Computed properties of Y4AgIn (P4/mmm)

The starting structure is a calculated one from the Alexandria database (agm005933064).

How was it computed?
We optimised the atoms and lattice with plane-wave r2SCAN in our DFT code, keeping the symmetry. For comparison we relaxed it with PBEsol (our DFT code).

Computing times, on virtual CPUs of a shared AMD EPYC server
Method | k-points | One run
r2SCAN (our DFT code) | 10×10×3 | 46 s on 1 CPU
PBEsol (our DFT code) | 10×10×3 | 30 s on 1 CPU
rSCAN (GPAW) | 10×10×3 | not given
SCAN+rVV10 (VASP) | 10×10×3 | not given
HSE06 (our DFT code) | 8×8×3 | 38 s on 4 CPUs
HSE12s+SOC (our DFT code) | 8×8×3 | 2.1 min on 12 CPUs
One run is the wall time to compute the 6-atom cell from scratch, at fixed geometry with those k-points, plus any analysis of its bands, orbitals and charges, which differs between methods.

The plasma energy is the unscreened one, from the bands' slopes on the Fermi surface, which was sampled on a fine grid of its own, and not on the k-mesh. It is not the plasmon's energy, which is shifted by transitions between bands. Among metals that have been measured, Drude fits to optical data mostly come within 10% of such values for simple and noble metals. They are up to about 40% lower for transition metals and their compounds, and lower still for strongly correlated ones. The mean over directions is a root mean square, and can be far from the value in any one direction: here the values in the basal plane and along c differ by a factor of up to 1.8. The resistivity is only the part that phonons cause in a perfect, ordered crystal, by the Boltzmann equation with harmonic phonons and no thermal expansion. In tests, half of 74 compounds measured 1.1 to 2 times r2SCAN's value, or 1.2 to 2.1 times PBEsol's, in part from their defects. A quarter measured more, carbides often several times as much, and a few about a third less than was computed. With a mean free path under about 3 nm a real metal's resistivity begins to saturate. That is left out, and may be why PBEsol puts titanium's and vanadium's about 25% high. Vanadium's is 60% high in r2SCAN, which makes its coupling too strong. The mean over directions is the inverse of the mean conductivity, and is near a polycrystal's value.

Where are the atoms?
The crystal is tetragonal, P4/mmm (No. 123), with a = 3.583 Å, c = 13.192 Å. Its sites are Y 2g (0, 0, 0.3435), 2h (1/2, 1/2, 0.1406); Ag 1a (0, 0, 0); In 1d (1/2, 1/2, 1/2).

What does the calculation predict?
Formation energy (eV/atom): r2SCAN gives −0.307, PBEsol gives −0.281
Volume per atom (Å³): r2SCAN gives 28.22, PBEsol gives 26.87
Resistivity from phonons at 300 K (mean over directions), in μΩ cm: r2SCAN gives 111, PBEsol gives 99
Drude plasma energy (mean over directions), in eV: r2SCAN gives 2.70, PBEsol gives 2.57

It has no band gap in r2SCAN, and the states at the Fermi level are mainly Y d. It has none in HSE06 or HSE12s+SOC either.

What is known of its stability?
At 0 K, r2SCAN finds no imaginary vibration in a supercell of 192 atoms.